Relaxed structures: AgCuHgGeS4

In AgCuHgGeS4, one S atom in 16 was replaced by P, Cl or As. All runs used one cell of 32 atoms, in which the atoms and the lattice relaxed.

P substituting for S in AgCuHgGeS4 (I-4), 1 in 16, relaxed in r2SCAN:
32
Lattice="5.6399 5.6362 -0.0159 -5.6068 5.6032 -0.0073 5.615 -0.0058 10.8423" pbc="T T T"
Cu 2.821 8.434 -0.007
S 1.358 3.963 1.302
S -1.349 7.255 1.341
S 4.278 7.287 1.33
S 1.371 9.586 1.347
Ge 0.011 2.821 2.693
Hg -2.799 5.606 2.724
Hg 2.797 5.629 2.654
Ge 0.008 8.424 2.705
S 1.142 1.46 4.079
S -1.146 4.155 4.086
S 4.42 4.171 4.06
S 1.165 7.056 4.074
Cu -0.001 5.618 5.426
Cu 5.596 5.639 5.411
Ag 2.86 2.728 5.465
Ag 2.86 8.401 5.465
P 7.095 4.471 6.583
S 1.486 4.455 6.745
S 4.218 6.782 6.811
S 4.22 1.152 6.854
Hg 5.761 2.974 7.952
Ge 8.413 5.599 8.087
Ge 2.819 5.595 8.162
Hg 5.705 8.502 8.188
S 3.952 4.202 9.495
S 1.644 6.95 9.492
S 7.288 6.97 9.511
S 3.972 9.863 9.503
Ag 0.002 5.598 10.818
Ag 5.591 5.602 10.776
Cu 2.82 8.385 10.808

P substituting for S in AgCuHgGeS4 (I-4), 1 in 16, relaxed in PBEsol:
32
Lattice="5.5866 5.5828 -0.0134 -5.5508 5.547 -0.0063 5.5618 -0.001 10.7663" pbc="T T T"
Cu 2.798 8.352 -0.002
S 1.358 3.95 1.269
S -1.343 7.165 1.309
S 4.236 7.198 1.301
S 1.375 9.517 1.319
Hg 2.781 5.576 2.637
Ge 0.018 2.797 2.676
Hg -2.766 5.554 2.71
Ge 0.014 8.341 2.685
S 1.154 1.437 4.08
S -1.155 4.121 4.087
S 4.355 4.133 4.058
S 1.174 6.97 4.067
Ag 2.825 2.708 5.428
Cu -0.004 5.563 5.395
Cu 5.528 5.589 5.353
Ag 2.826 8.309 5.403
P 7.014 4.408 6.518
S 1.465 4.395 6.677
S 4.189 6.744 6.741
S 4.188 1.171 6.786
Hg 5.706 2.945 7.938
Ge 8.329 5.546 8.024
Ge 2.794 5.547 8.102
Hg 5.648 8.415 8.125
S 3.941 4.163 9.455
S 1.609 6.896 9.453
S 7.204 6.916 9.465
S 3.961 9.767 9.456
Ag 5.547 5.559 10.709
Cu 2.8 8.313 10.734
Ag 5.591 11.125 10.736

Cl substituting for S in AgCuHgGeS4 (I-4), 1 in 16, relaxed in r2SCAN:
32
Lattice="5.7471 5.7336 0.0156 -5.7681 5.7548 -0.0351 5.8083 -0.03 10.6416" pbc="T T T"
Ag 0.022 0.003 0.033
Cu -2.899 2.897 -0.011
Ag 0.007 5.733 0.009
Cu -2.854 8.639 0.007
S 1.409 4.062 1.293
S -1.377 7.445 1.269
S 4.363 7.465 1.287
S 1.374 9.798 1.304
Ge 0.01 2.898 2.609
Hg -2.86 5.755 2.614
Ge -0.014 8.621 2.622
Hg 2.889 5.771 2.654
S 1.161 1.492 3.948
S 4.49 4.159 4.005
S -1.15 4.284 3.965
S 1.136 7.236 3.984
Cu 5.352 5.957 4.941
Ag 3.046 8.383 5.055
Cu 0.027 5.732 5.302
Ag 2.831 2.777 5.384
S 4.289 1.128 6.603
S 1.54 4.599 6.584
S 4.338 6.934 6.654
Cl 7.39 4.568 6.757
Ge 2.926 5.735 7.95
Hg 5.881 8.615 7.965
Ge 8.787 5.756 8.075
Hg 5.589 2.574 8.432
S 4.073 4.386 9.34
S 1.81 7.103 9.345
S 7.518 7.084 9.348
S 4.129 10.07 9.325

Cl substituting for S in AgCuHgGeS4 (I-4), 1 in 16, relaxed in PBEsol:
32
Lattice="5.671 5.6608 0.0178 -5.6884 5.6784 -0.0295 5.7266 -0.0206 10.6343" pbc="T T T"
Cu -2.846 2.862 -0.013
Ag -5.658 5.696 -0.018
Ag 0.005 5.666 0.019
Cu 2.872 2.86 0.053
S 1.404 4.049 1.285
S -1.375 7.322 1.26
S 4.299 7.34 1.269
S 1.371 9.7 1.275
Ge 0.011 2.862 2.61
Hg -2.834 5.671 2.622
Ge -0.01 8.511 2.621
Hg 2.865 5.707 2.665
S 1.181 1.469 3.968
S 4.409 4.121 4.023
S -1.163 4.245 3.984
S 1.145 7.127 4.005
Cu 5.297 5.889 4.951
Ag 3.023 8.261 5.049
Cu 0.02 5.658 5.305
Ag 2.789 2.767 5.378
S 4.225 1.142 6.567
S 1.497 4.517 6.572
S 4.295 6.876 6.643
Cl 7.265 4.473 6.747
Ge 2.888 5.663 7.955
Hg 5.794 8.51 7.99
Ge 8.65 5.682 8.08
Hg 5.488 2.509 8.359
S 4.066 4.315 9.355
S 1.763 7.049 9.361
S 7.384 7.021 9.376
S 4.104 9.935 9.357

As substituting for S in AgCuHgGeS4 (I-4), 1 in 16, relaxed in r2SCAN:
32
Lattice="5.6699 5.663 -0.0108 -5.6167 5.6098 -0.0161 5.6483 0.0007 10.8537" pbc="T T T"
Cu 2.841 8.468 0.014
S 1.367 3.981 1.288
S -1.338 7.275 1.342
S 4.312 7.324 1.338
S 1.392 9.622 1.367
Hg 2.809 5.658 2.625
Ge 0.022 2.843 2.682
Hg -2.795 5.627 2.728
Ge 0.017 8.451 2.705
S 1.14 1.477 4.076
S -1.134 4.172 4.083
S 4.407 4.179 4.056
S 1.169 7.067 4.068
Cu 5.512 5.732 5.336
Cu 0.015 5.627 5.436
Ag 2.988 8.293 5.386
Ag 2.873 2.716 5.484
As 7.147 4.474 6.497
S 1.521 4.478 6.752
S 4.253 1.161 6.873
S 4.285 6.806 6.878
Hg 5.779 2.979 7.988
Ge 8.48 5.638 8.115
Ge 2.849 5.613 8.185
Hg 5.788 8.573 8.24
S 3.976 4.218 9.521
S 1.678 6.973 9.513
S 7.348 7.005 9.543
S 4.024 9.905 9.53
Ag 0.036 5.612 10.832
Ag 5.629 5.629 10.771
Cu 2.867 8.411 10.814

As substituting for S in AgCuHgGeS4 (I-4), 1 in 16, relaxed in PBEsol:
32
Lattice="5.6127 5.6043 -0.0081 -5.5631 5.5547 -0.0136 5.5931 0.004 10.7814" pbc="T T T"
Ag -5.556 5.553 -0.011
Cu 2.814 8.381 0.02
S 1.366 3.967 1.254
S -1.337 7.182 1.313
S 4.267 7.23 1.309
S 1.392 9.548 1.342
Hg 2.791 5.604 2.612
Ge 0.029 2.82 2.665
Hg -2.766 5.574 2.719
Ge 0.018 8.365 2.688
S 1.149 1.454 4.079
S -1.145 4.134 4.086
S 4.336 4.135 4.054
S 1.173 6.976 4.064
Cu 5.441 5.677 5.28
Ag 2.952 8.198 5.329
Ag 2.835 2.692 5.45
Cu 0.005 5.569 5.408
As 7.061 4.407 6.431
S 1.495 4.416 6.686
S 4.217 1.177 6.807
S 4.25 6.764 6.812
Hg 5.717 2.948 7.976
Ge 2.817 5.563 8.129
Ge 8.39 5.578 8.058
Hg 5.722 8.477 8.172
S 3.961 4.179 9.486
S 1.638 6.919 9.477
S 7.258 6.948 9.5
S 4.009 9.806 9.488
Ag 5.581 5.584 10.712
Cu 2.841 8.337 10.746
